Tetragonal Mg2Y3 from first principles

The starting structure is a calculated one from the Alexandria database (agm005530119).

We optimised the atoms and lattice with plane-wave r2SCAN in our DFT code, keeping the symmetry. We then ran the hybrid HSE06 (our DFT code) on the result. For comparison we relaxed it with PBEsol (our DFT code) and the machine-learned potential PET-MAD-S 1.6.

Computing times, on virtual CPUs of a shared AMD EPYC server
Method | k-points | One run
r2SCAN (our DFT code) | 9×9×2 | 58 s on 1 CPU
r2SCAN (VASP) | 9×9×2 | not given
PBEsol (our DFT code) | 9×9×2 | 37 s on 1 CPU
r2SCAN (our DFT code, second run) | 9×9×2 | 32 s on 1 CPU
HSE06 (our DFT code) | 9×9×2 | 49 s on 8 CPUs
HSE12s (our DFT code) | 9×9×2 | 45 s on 8 CPUs
PET-MAD-S 1.6 | n/a | under 1 s on 1 CPU
One run is the wall time to compute the 10-atom cell from scratch, at fixed geometry with those k-points, plus any analysis of its bands, orbitals and charges, which differs between methods.

HSE06 tends to make a metal's bands too wide and its moments too large, so a GGA is often nearer to measurement. The density of states is a broadened average over interpolated bands, and can be 20% or more from the value at the Fermi level itself.

data_Mg2Y3
_symmetry_space_group_name_H-M 'P4/mmm'
_symmetry_Int_Tables_number 123
_cell_length_a 3.762
_cell_length_b 3.762
_cell_length_c 20.482
_cell_angle_alpha 90
_cell_angle_beta 90
_cell_angle_gamma 90
loop_
_atom_site_label
_atom_site_fract_x
_atom_site_fract_y
_atom_site_fract_z
Mg1 0.5 0.5 0.0953
Mg2 0.5 0.5 0.2846
Y1 0 0 0
Y2 0.5 0.5 0.5
Y3 0 0 0.1899
Y4 0 0 0.3807

Property | r2SCAN | HSE06 | PBEsol | PET-MAD-S 1.6
Formation energy (eV/atom) | −0.092 | n/a | −0.071 | −0.087
Volume per atom (Å³) | 28.99 | n/a | 27.52 | 29.00
Bulk modulus (GPa) | n/a | n/a | 42 | 39
Density of states at E_F (states/eV per atom) | 1.22 | 0.97 | 1.31 | n/a
Shear modulus (GPa) | n/a | n/a | 22 | 23
Debye temperature from elasticity (K) | n/a | n/a | 263 | 272
Highest phonon at Γ (cm⁻¹) | n/a | n/a | 230 | 227

It has no band gap in r2SCAN, and the states at the Fermi level are mainly Y d. It has none in HSE06 or HSE12s either.

At 0 K, PBEsol finds no imaginary vibration at the zone centre.